NbW4Mo2 (Cm)

The starting structure is that of W (Im-3m), with 2/7 of the W replaced by Mo and 1/7 of the W replaced by Nb in one ordered arrangement.

Structure relaxed by r2SCAN in the program VASP. Also run on that structure: LDA+SOC (GPAW). Relaxed separately: the machine-learned potential SevenNet-0.

Computing times, on virtual CPUs of a shared Intel Xeon server
Method | k-points | One run
r2SCAN (VASP) | 14×8×8 | not given
r2SCAN (GPAW) | 14×8×8 | 16 min on 8 CPUs
LDA+SOC (GPAW) | 14×8×8 | 9.1 min on 8 CPUs
LAK (VASP) | 14×8×8 | not given
SevenNet-0 | n/a | under 1 s on 1 CPU
One run is the wall time to compute the 7-atom cell from scratch, at fixed geometry with those k-points, plus any analysis of its bands, orbitals and charges, which differs between methods.

The density of states is a broadened average over interpolated bands, and can be 20% or more from the value at the Fermi level itself. The k-mesh alone can make changes of about 3% in the density of states, so its trend here is hardly resolved.

Property | Method and value
Formation energy (eV/atom) | r2SCAN gives −0.042, SevenNet-0 gives −0.101
Volume per atom (Å³) | r2SCAN gives 16.12, SevenNet-0 gives 16.40
Density of states at E_F (states/eV per atom) | r2SCAN gives 0.38, LDA+SOC gives 0.45

It has no band gap in r2SCAN, and the states at the Fermi level are mainly W d and Mo d.

At 0 K, SevenNet-0 finds almost no stiffness against one strain.

The crystal is monoclinic (Cm). Its primitive cell in extended XYZ format, in Å:
7
Lattice="0 -0.28 -2.7389 -4.499 0 0 2.2495 9.1573 -0.0023" pbc="T T T"
Nb -2.25 6.388 -1.574
Mo 0 0.025 -0.011
Mo -2.25 1.118 -1.964
W 0 7.801 -0.785
W 0 4.966 -2.347
W -2.25 3.856 -0.372
W 0 2.477 -1.171